Relaxed structures: MgHf3Pd12

In MgHf3Pd12, one Pd atom in 24 (site 1 of 5) was replaced by Co, Zn or Au. All runs used one cell of 32 atoms, in which the atoms and the lattice relaxed.

MgHf3Pd12 (P4/mmm), relaxed in r2SCAN (VASP):
{"group": "P4/mmm", "cell": {"a": 3.973, "c": 15.866}, "sites": [["Hf", "1b", 0, 0, 0.5], ["Hf", "2g", 0, 0, 0.2446], ["Mg", "1a", 0, 0, 0], ["Pd", "1c", 0.5, 0.5, 0], ["Pd", "1d", 0.5, 0.5, 0.5], ["Pd", "2h", 0.5, 0.5, 0.2512], ["Pd", "4i", 0, 0.5, 0.1261], ["Pd", "4i", 0, 0.5, 0.3754]]}

MgHf3Pd12 (P4/mmm), relaxed in PBEsol (VASP):
{"group": "P4/mmm", "cell": {"a": 3.943, "c": 15.75}, "sites": [["Hf", "1b", 0, 0, 0.5], ["Hf", "2g", 0, 0, 0.245], ["Mg", "1a", 0, 0, 0], ["Pd", "1c", 0.5, 0.5, 0], ["Pd", "1d", 0.5, 0.5, 0.5], ["Pd", "2h", 0.5, 0.5, 0.2511], ["Pd", "4i", 0, 0.5, 0.126], ["Pd", "4i", 0, 0.5, 0.3754]]}

Co substituting for Pd (site 1 of 5) in MgHf3Pd12 (P4/mmm), 1 in 24, spin-polarized, relaxed in r2SCAN (VASP):
{"group": "I4/mmm", "cell": {"a": 5.63, "c": 31.358}, "sites": [["Co", "2a", 0, 0, 0], ["Hf", "4d", 0, 0.5, 0.25], ["Hf", "8g", 0, 0.5, 0.1213], ["Mg", "4c", 0, 0.5, 0], ["Pd", "2b", 0, 0, 0.5], ["Pd", "4e", 0, 0, 0.1241], ["Pd", "4e", 0, 0, 0.2501], ["Pd", "4e", 0, 0, 0.3757], ["Pd", "16m", 0.2488, 0.2488, 0.0607], ["Pd", "16m", 0.2498, 0.2498, 0.187]]}

Co substituting for Pd (site 1 of 5) in MgHf3Pd12 (P4/mmm), 1 in 24, spin-polarized, relaxed in PBEsol (VASP):
{"group": "I4/mmm", "cell": {"a": 5.584, "c": 31.16}, "sites": [["Co", "2a", 0, 0, 0], ["Hf", "4d", 0, 0.5, 0.25], ["Hf", "8g", 0, 0.5, 0.1214], ["Mg", "4c", 0, 0.5, 0], ["Pd", "2b", 0, 0, 0.5], ["Pd", "4e", 0, 0, 0.1243], ["Pd", "4e", 0, 0, 0.25], ["Pd", "4e", 0, 0, 0.3759], ["Pd", "16m", 0.2479, 0.2479, 0.0607], ["Pd", "16m", 0.25, 0.25, 0.187]]}

Zn substituting for Pd (site 1 of 5) in MgHf3Pd12 (P4/mmm), 1 in 24, relaxed in r2SCAN (VASP):
{"group": "I4/mmm", "cell": {"a": 5.639, "c": 31.273}, "sites": [["Hf", "4d", 0, 0.5, 0.25], ["Hf", "8g", 0, 0.5, 0.1214], ["Mg", "4c", 0, 0.5, 0], ["Pd", "2b", 0, 0, 0.5], ["Pd", "4e", 0, 0, 0.124], ["Pd", "4e", 0, 0, 0.25], ["Pd", "4e", 0, 0, 0.3762], ["Pd", "16m", 0.2485, 0.2485, 0.0606], ["Pd", "16m", 0.25, 0.25, 0.3131], ["Zn", "2a", 0, 0, 0]]}

Zn substituting for Pd (site 1 of 5) in MgHf3Pd12 (P4/mmm), 1 in 24, relaxed in PBEsol (VASP):
{"group": "I4/mmm", "cell": {"a": 5.598, "c": 31.09}, "sites": [["Hf", "4d", 0, 0.5, 0.25], ["Hf", "8g", 0, 0.5, 0.1217], ["Mg", "4c", 0, 0.5, 0], ["Pd", "2b", 0, 0, 0.5], ["Pd", "4e", 0, 0, 0.1241], ["Pd", "4e", 0, 0, 0.25], ["Pd", "4e", 0, 0, 0.3761], ["Pd", "16m", 0.2487, 0.2487, 0.0609], ["Pd", "16m", 0.25, 0.25, 0.313], ["Zn", "2a", 0, 0, 0]]}

Au substituting for Pd (site 1 of 5) in MgHf3Pd12 (P4/mmm), 1 in 24, relaxed in r2SCAN (VASP):
{"group": "I4/mmm", "cell": {"a": 5.632, "c": 31.669}, "sites": [["Au", "2a", 0, 0, 0], ["Hf", "4d", 0, 0.5, 0.25], ["Hf", "8g", 0, 0.5, 0.1225], ["Mg", "4c", 0, 0.5, 0], ["Pd", "2b", 0, 0, 0.5], ["Pd", "4e", 0, 0, 0.1255], ["Pd", "4e", 0, 0, 0.25], ["Pd", "4e", 0, 0, 0.3745], ["Pd", "16m", 0.2491, 0.2491, 0.4368], ["Pd", "16m", 0.25, 0.25, 0.1877]]}

Au substituting for Pd (site 1 of 5) in MgHf3Pd12 (P4/mmm), 1 in 24, relaxed in PBEsol (VASP):
{"group": "I4/mmm", "cell": {"a": 5.589, "c": 31.465}, "sites": [["Au", "2a", 0, 0, 0], ["Hf", "4d", 0, 0.5, 0.25], ["Hf", "8g", 0, 0.5, 0.1227], ["Mg", "4c", 0, 0.5, 0], ["Pd", "2b", 0, 0, 0.5], ["Pd", "4e", 0, 0, 0.1255], ["Pd", "4e", 0, 0, 0.25], ["Pd", "4e", 0, 0, 0.3745], ["Pd", "16m", 0.2491, 0.2491, 0.4368], ["Pd", "16m", 0.25, 0.25, 0.1877]]}
